Relaxed structures: NaAg2InCl6

Biaxial strain was applied to NaAg2InCl6 in the (0001) plane. Positive strain is tensile. The atoms and the rest of the lattice relaxed, so that the only stress is the imposed one.

NaAg2InCl6 (R3), relaxed in WC (SIESTA):
{"group": "R3", "cell": {"a": 6.78, "c": 17.779}, "sites": [["Ag", "3a", 0, 0, 0.1955], ["Ag", "3a", 0, 0, 0.7127], ["Cl", "9b", 0.0279, 0.3361, 0.0996], ["Cl", "9b", 0.0478, 0.684, 0.2654], ["In", "3a", 0, 0, 0.5087], ["Na", "3a", 0, 0, 0.9932]]}

NaAg2InCl6 (R3), -1.5% biaxial strain in the (0001) plane, relaxed in r2SCAN (our DFT code):
{"group": "R3", "cell": {"a": 6.707, "c": 18.518}, "sites": [["Ag", "3a", 0, 0, 0.2911], ["Ag", "3a", 0, 0, 0.7998], ["Cl", "9b", 0.0083, 0.3661, 0.233], ["Cl", "9b", 0.0384, 0.6733, 0.0726], ["In", "3a", 0, 0, 0.4906], ["Na", "3a", 0, 0, 0.9963]]}

NaAg2InCl6 (R3), -1.5% biaxial strain in the (0001) plane, relaxed in PBEsol (our DFT code):
{"group": "R3", "cell": {"a": 6.635, "c": 18.447}, "sites": [["Ag", "3a", 0, 0, 0.1959], ["Ag", "3a", 0, 0, 0.7063], ["Cl", "9b", 0.0249, 0.34, 0.1015], ["Cl", "9b", 0.0377, 0.6726, 0.2622], ["In", "3a", 0, 0, 0.5098], ["Na", "3a", 0, 0, 0.0022]]}

NaAg2InCl6 (R3), -1.5% biaxial strain in the (0001) plane, relaxed in WC (SIESTA):
{"group": "R3", "cell": {"a": 6.677, "c": 18.208}, "sites": [["Ag", "3a", 0, 0, 0.1933], ["Ag", "3a", 0, 0, 0.7085], ["Cl", "9b", 0.0265, 0.3369, 0.1004], ["Cl", "9b", 0.0445, 0.6831, 0.2651], ["In", "3a", 0, 0, 0.51], ["Na", "3a", 0, 0, 0.997]]}

NaAg2InCl6 (R3), -3% biaxial strain in the (0001) plane, relaxed in r2SCAN (our DFT code):
{"group": "R3", "cell": {"a": 6.605, "c": 18.896}, "sites": [["Ag", "3a", 0, 0, 0.2958], ["Ag", "3a", 0, 0, 0.8015], ["Cl", "9b", 0.0078, 0.3626, 0.2318], ["Cl", "9b", 0.0371, 0.6764, 0.0728], ["In", "3a", 0, 0, 0.4898], ["Na", "3a", 0, 0, 0.9935]]}

NaAg2InCl6 (R3), -3% biaxial strain in the (0001) plane, relaxed in PBEsol (our DFT code):
{"group": "R3", "cell": {"a": 6.533, "c": 18.828}, "sites": [["Ag", "3a", 0, 0, 0.2982], ["Ag", "3a", 0, 0, 0.8056], ["Cl", "9b", 0.0026, 0.6997, 0.4048], ["Cl", "9b", 0.0066, 0.3546, 0.2308], ["In", "3a", 0, 0, 0.4894], ["Na", "3a", 0, 0, 0.9946]]}

NaAg2InCl6 (R3), -3% biaxial strain in the (0001) plane, relaxed in WC (SIESTA):
{"group": "R3", "cell": {"a": 6.576, "c": 18.649}, "sites": [["Ag", "3a", 0, 0, 0.2963], ["Ag", "3a", 0, 0, 0.8085], ["Cl", "9b", 0.0045, 0.3565, 0.2318], ["Cl", "9b", 0.0142, 0.7067, 0.4021], ["In", "3a", 0, 0, 0.489], ["Na", "3a", 0, 0, 0.999]]}

NaAg2InCl6 (R3), -4.5% biaxial strain in the (0001) plane, relaxed in r2SCAN (our DFT code):
{"group": "R3", "cell": {"a": 6.503, "c": 19.277}, "sites": [["Ag", "3a", 0, 0, 0.1968], ["Ag", "3a", 0, 0, 0.6998], ["Cl", "9b", 0.0127, 0.7022, 0.5936], ["Cl", "9b", 0.0247, 0.3411, 0.1026], ["In", "3a", 0, 0, 0.5109], ["Na", "3a", 0, 0, 0.0092]]}

NaAg2InCl6 (R3), -4.5% biaxial strain in the (0001) plane, relaxed in PBEsol (our DFT code):
{"group": "R3", "cell": {"a": 6.432, "c": 19.207}, "sites": [["Ag", "3a", 0, 0, 0.3024], ["Ag", "3a", 0, 0, 0.8071], ["Cl", "9b", 0.0069, 0.3501, 0.2299], ["Cl", "9b", 0.0289, 0.6678, 0.0718], ["In", "3a", 0, 0, 0.4887], ["Na", "3a", 0, 0, 0.9914]]}

NaAg2InCl6 (R3), -4.5% biaxial strain in the (0001) plane, relaxed in r2SCAN+D3(BJ) (our DFT code):
{"group": "R3", "cell": {"a": 6.469, "c": 19.098}, "sites": [["Ag", "3a", 0, 0, 0.1972], ["Ag", "3a", 0, 0, 0.6999], ["Cl", "9b", 0.0147, 0.7016, 0.5938], ["Cl", "9b", 0.0248, 0.3406, 0.102], ["In", "3a", 0, 0, 0.511], ["Na", "3a", 0, 0, 0.0097]]}

NaAg2InCl6 (R3), -4.5% biaxial strain in the (0001) plane, relaxed in WC (SIESTA):
{"group": "R3", "cell": {"a": 6.474, "c": 19.091}, "sites": [["Ag", "3a", 0, 0, 0.1908], ["Ag", "3a", 0, 0, 0.6981], ["Cl", "9b", 0.0164, 0.3382, 0.103], ["Cl", "9b", 0.0327, 0.6745, 0.2634], ["In", "3a", 0, 0, 0.5114], ["Na", "3a", 0, 0, 0.0061]]}

NaAg2InCl6 (R3), -4.5% biaxial strain in the (0001) plane, other dimensions held, relaxed in r2SCAN (our DFT code):
{"group": "R3", "cell": {"a": 6.503, "c": 18.153}, "sites": [["Ag", "3a", 0, 0, 0.2007], ["Ag", "3a", 0, 0, 0.7073], ["Cl", "9b", 0.0153, 0.7023, 0.5947], ["Cl", "9b", 0.032, 0.339, 0.0988], ["In", "3a", 0, 0, 0.5101], ["Na", "3a", 0, 0, 0.007]]}

NaAg2InCl6 (R3), -4.5% biaxial strain in the (0001) plane, other dimensions held, relaxed in PBEsol (our DFT code):
{"group": "R3", "cell": {"a": 6.432, "c": 18.077}, "sites": [["Ag", "3a", 0, 0, 0.2953], ["Ag", "3a", 0, 0, 0.804], ["Cl", "9b", 0.0052, 0.3585, 0.2336], ["Cl", "9b", 0.0285, 0.6704, 0.0705], ["In", "3a", 0, 0, 0.4892], ["Na", "3a", 0, 0, 0.9938]]}

NaAg2InCl6 (R3), -4.5% biaxial strain in the (0001) plane, other dimensions held, relaxed in WC (SIESTA):
{"group": "R3", "cell": {"a": 6.474, "c": 17.779}, "sites": [["Ag", "3a", 0, 0, 0.1909], ["Ag", "3a", 0, 0, 0.7126], ["Cl", "9b", 0.0354, 0.3389, 0.0966], ["Cl", "9b", 0.0358, 0.6807, 0.267], ["In", "3a", 0, 0, 0.5127], ["Na", "3a", 0, 0, 0.9985]]}
